ScTiN2 (Pmmn)

This crystal was modelled from ScN (Fm-3m) by making a 2 + 2 superlattice of Sc and In (110) planes, then replacing In by Ti.

Method
Quantum ESPRESSO relaxed the cell in PBE, with GBRV 1.5 ultrasoft PBE pseudopotentials, cutoffs of 50 Ry for the orbitals and 400 Ry for the density, and Gaussian smearing of 0.1 eV. A copy was also relaxed with the machine-learned potential PET-MAD-S 1.6 and RPBE (VASP).

Computing times, on virtual CPUs of a shared server
Method | k-points | One run
PBE (Quantum ESPRESSO) | 11×8×5 | 1.9 min on 4 CPUs
RPBE (VASP) | 11×8×5 | not given
r2SCAN (VASP) | 11×8×5 | not given
PET-MAD-S 1.6 | n/a | under 1 s on 1 CPU
One run is the wall time to compute the 8-atom cell from scratch, at fixed geometry with those k-points, plus any analysis of its bands, orbitals and charges, which differs between methods.

The density of states is a broadened average over interpolated bands, and can be 20% or more from the value at the Fermi level itself.

Structure
Orthorhombic, Pmmn (No. 59, origin choice 1), with a = 3.077 Å, b = 4.378 Å, c = 6.190 Å
N 2b (1/2, 0, 0.116), 2b (0, 1/2, 0.364)
Ti 2a (0, 0, 0.879)
Sc 2a (0, 0, 0.372)

Properties
Property | PBE | PET-MAD-S 1.6 | RPBE
Formation energy (eV/atom) | −1.833 | −2.115 | −1.634
Volume per atom (Å³) | 10.42 | 10.36 | 10.68
Bulk modulus (GPa) | n/a | 238 | n/a
Density of states at E_F (states/eV per atom) | 0.32 | n/a | 0.33

It has no band gap in PBE, and the states at the Fermi level are mainly Ti d.

Stability
At 0 K, PET-MAD-S 1.6 finds no imaginary vibration in a supercell of 32 atoms.